Relaxed structures: Cu4SnP10

In Cu4SnP10, every P atom was replaced by As or Sb. Each began in the structure of Cu4SnP10, and the atoms and the lattice relaxed within its symmetry.

Cu4SnP10 (R3m), relaxed in r2SCAN:
{"group": "R3m", "cell": {"a": 7.274, "c": 17.76}, "sites": [["Cu", "3a", 0, 0, 0.9995], ["Cu", "9b", 0.0061, 0.503, 0.8727], ["P", "3a", 0, 0, 0.8725], ["P", "9b", 0.004, 0.502, 0.3754], ["P", "9b", 0.007, 0.5035, 0.4982], ["P", "9b", 0.1714, 0.3427, 0.3321], ["Sn", "3a", 0, 0, 0.4274]]}

Cu4SnAs10 (R3m), relaxed in r2SCAN:
{"group": "R3m", "cell": {"a": 7.797, "c": 19.007}, "sites": [["As", "3a", 0, 0, 0.8772], ["As", "9b", 0.0039, 0.5019, 0.9966], ["As", "9b", 0.1682, 0.3364, 0.8349], ["As", "9b", 0.17, 0.34, 0.7078], ["Cu", "3a", 0, 0, 0], ["Cu", "9b", 0.0055, 0.5027, 0.8718], ["Sn", "3a", 0, 0, 0.4243]]}

Cu4SnAs10 (R3m), relaxed in PBEsol:
{"group": "R3m", "cell": {"a": 7.65, "c": 18.788}, "sites": [["As", "3a", 0, 0, 0.8783], ["As", "9b", 0.0079, 0.5039, 0.9953], ["As", "9b", 0.1707, 0.3414, 0.7087], ["As", "9b", 0.172, 0.3441, 0.8371], ["Cu", "3a", 0, 0, 0.0001], ["Cu", "9b", 0.1838, 0.3676, 0.2016], ["Sn", "3a", 0, 0, 0.428]]}

Cu4SnSb10 (R3m), relaxed in r2SCAN:
{"group": "R3m", "cell": {"a": 8.763, "c": 21.599}, "sites": [["Cu", "3a", 0, 0, 0.0002], ["Cu", "9b", 0.0394, 0.5197, 0.877], ["Sb", "3a", 0, 0, 0.883], ["Sb", "9b", 0.0149, 0.5075, 0.993], ["Sb", "9b", 0.1733, 0.3467, 0.8376], ["Sb", "9b", 0.1766, 0.3531, 0.7068], ["Sn", "3a", 0, 0, 0.4083]]}

Cu4SnSb10 (R3m), relaxed in PBEsol:
{"group": "R3m", "cell": {"a": 8.695, "c": 21.412}, "sites": [["Cu", "3a", 0, 0, 0.9992], ["Cu", "9b", 0.1843, 0.3685, 0.4572], ["Sb", "3a", 0, 0, 0.116], ["Sb", "9b", 0.014, 0.507, 0.4956], ["Sb", "9b", 0.0197, 0.5099, 0.627], ["Sb", "9b", 0.1765, 0.353, 0.3407], ["Sn", "3a", 0, 0, 0.5887]]}

Cu4SnAs10 (R3m), held on the lattice of Cu4SnP10, relaxed in r2SCAN:
{"group": "R3m", "cell": {"a": 7.276, "c": 17.76}, "sites": [["As", "3a", 0, 0, 0.8787], ["As", "9b", 0.1674, 0.3348, 0.3252], ["As", "9b", 0.1709, 0.3417, 0.7132], ["As", "9b", 0.1776, 0.3552, 0.8438], ["Cu", "3a", 0, 0, 0.0021], ["Cu", "9b", 0.2119, 0.4238, 0.1976], ["Sn", "3a", 0, 0, 0.4144]]}

Cu4SnAs10 (R3m), held on the lattice of Cu4SnP10, relaxed in PBEsol:
{"group": "R3m", "cell": {"a": 7.196, "c": 17.647}, "sites": [["As", "3a", 0, 0, 0.8778], ["As", "9b", 0.167, 0.3341, 0.3237], ["As", "9b", 0.1713, 0.3426, 0.7143], ["As", "9b", 0.181, 0.362, 0.846], ["Cu", "3a", 0, 0, 0.001], ["Cu", "9b", 0.2145, 0.429, 0.197], ["Sn", "3a", 0, 0, 0.4128]]}
